Relaxed structures: MgCdZn2O4

Biaxial strain was applied to MgCdZn2O4 in the (010) plane. Positive strain is tensile. Indices refer to the conventional cell of the ordered crystal (Pm). On the hexagonal axes of the simpler crystal in which Mg and Cd aren't told apart, (010) is of the type {11-20}. The atoms and the rest of the lattice relaxed, so that the only stress is the imposed one.

MgCdZn2O4 (Pm), relaxed in PBEsol (VASP):
{"group": "Pm", "cell": {"a": 5.332, "b": 3.315, "c": 5.82, "beta": 90.44}, "sites": [["Cd", "1b", 0.5026, 0.5, 0.34], ["Mg", "1a", 0.5001, 0, 0.831], ["O", "1a", 0.3677, 0, 0.1382], ["O", "1a", 0.8748, 0, 0.831], ["O", "1b", 0.3747, 0.5, 0.6914], ["O", "1b", 0.9179, 0.5, 0.3362], ["Zn", "1a", 0.0022, 0, 0.1582], ["Zn", "1b", 0.004, 0.5, 0.6739]]}

MgCdZn2O4 (Pm), -1% biaxial strain in the (010) plane, relaxed in PBEsol (VASP):
{"group": "Pm", "cell": {"a": 5.278, "b": 3.355, "c": 5.762, "beta": 90.44}, "sites": [["Cd", "1b", 0.5009, 0.5, 0.3388], ["Mg", "1a", 0.499, 0, 0.8297], ["O", "1a", 0.369, 0, 0.1402], ["O", "1a", 0.876, 0, 0.8286], ["O", "1b", 0.3762, 0.5, 0.6944], ["O", "1b", 0.9199, 0.5, 0.3342], ["Zn", "1a", 0.0003, 0, 0.1591], ["Zn", "1b", 0.0027, 0.5, 0.6751]]}

MgCdZn2O4 (Pm), +1% biaxial strain in the (010) plane, relaxed in PBEsol (VASP):
{"group": "Pm", "cell": {"a": 5.385, "b": 3.278, "c": 5.878, "beta": 90.44}, "sites": [["Cd", "1b", 0.5041, 0.5, 0.341], ["Mg", "1a", 0.5009, 0, 0.832], ["O", "1a", 0.3665, 0, 0.1362], ["O", "1a", 0.8737, 0, 0.8334], ["O", "1b", 0.3734, 0.5, 0.6884], ["O", "1b", 0.9162, 0.5, 0.3383], ["Zn", "1a", 0.0039, 0, 0.1576], ["Zn", "1b", 0.0052, 0.5, 0.6731]]}

MgCdZn2O4 (Pm), +2% biaxial strain in the (010) plane, relaxed in PBEsol (VASP):
{"group": "Pm", "cell": {"a": 5.438, "b": 3.243, "c": 5.936, "beta": 90.44}, "sites": [["Cd", "1b", 0.5055, 0.5, 0.3421], ["Mg", "1a", 0.5016, 0, 0.8332], ["O", "1a", 0.3654, 0, 0.1347], ["O", "1a", 0.8729, 0, 0.8353], ["O", "1b", 0.3722, 0.5, 0.6861], ["O", "1b", 0.9146, 0.5, 0.3398], ["Zn", "1a", 0.0055, 0, 0.1567], ["Zn", "1b", 0.0063, 0.5, 0.6721]]}

MgCdZn2O4 (Pm), +2% biaxial strain in the (010) plane, other dimensions held, relaxed in PBEsol (VASP):
{"group": "Pm", "cell": {"a": 5.438, "b": 3.315, "c": 5.936, "beta": 90.44}, "sites": [["Cd", "1b", 0.5033, 0.5, 0.3405], ["Mg", "1a", 0.5004, 0, 0.8324], ["O", "1a", 0.3667, 0, 0.137], ["O", "1a", 0.8745, 0, 0.8332], ["O", "1b", 0.3737, 0.5, 0.6881], ["O", "1b", 0.9151, 0.5, 0.3377], ["Zn", "1a", 0.0048, 0, 0.1581], ["Zn", "1b", 0.0056, 0.5, 0.6729]]}
